Cubic Ni7Ru from first principles

Ni7Ru was built from Ni (Fm-3m) by replacing 12.5% of the Ni by Cu in an ordered pattern, then replacing Cu by Ru.

Structure relaxed by PBEsol in our DFT code. Also run on that structure: all-electron revPBE (FLEUR). Relaxed separately: the machine-learned potential MACE-MPA-0 and r2SCAN (our DFT code).

Computing times, on virtual CPUs of a shared Intel Xeon (Granite Rapids) server
Method | k-points | One run
PBEsol (our DFT code) | 9×9×9 | 2.6 min on 1 CPU
revPBE (FLEUR) | 9×9×9 | not given
r2SCAN (our DFT code) | 9×9×9 | 1.8 min on 2 CPUs
MACE-MPA-0 | n/a | under 1 s on 1 CPU
One run is the wall time to compute the 8-atom cell from scratch, at fixed geometry with those k-points, plus any analysis of its bands, orbitals and charges, which differs between methods.

The density of states is a broadened average over interpolated bands, and can be 20% or more from the value at the Fermi level itself. Bulk Ni7Ru was computed with parallel spins. At its relaxed geometry under PBEsol, one antiparallel start ends within 15 meV per magnetic atom, so the true order is left open.

The crystal is cubic, Fm-3m (No. 225), with a = 7.022 Å. Its sites are Ru 4a (0, 0, 0); Ni 24d (0, 1/4, 1/4), 4b (0, 0, 1/2).

At 0 K, PBEsol finds no imaginary vibration at the zone centre. In PBEsol it is unstable against its elements.

Property | Method and value
Formation energy (eV/atom) | PBEsol gives 0.082, MACE-MPA-0 gives 0.077
Spin moment per atom (μB) | PBEsol gives 0.47, r2SCAN gives 0.89, revPBE gives 0.52
Volume per atom (Å³) | PBEsol gives 10.82, MACE-MPA-0 gives 11.38
Bulk modulus (GPa) | PBEsol gives 236, MACE-MPA-0 gives 217
Density of states at E_F (states/eV per atom) | PBEsol gives 1.78, r2SCAN gives 0.99, revPBE gives 1.74
Shear modulus (GPa) | PBEsol gives 108, MACE-MPA-0 gives 97
Debye temperature from elasticity (K) | PBEsol gives 498, MACE-MPA-0 gives 477
Highest phonon at Γ (cm⁻¹) | PBEsol gives 307, MACE-MPA-0 gives 256

It has no band gap in PBEsol, and the states at the Fermi level are mainly Ni d. With 12×12×12 k-points in place of 9×9×9, PBEsol gives a spin moment per atom of 0.53 μB.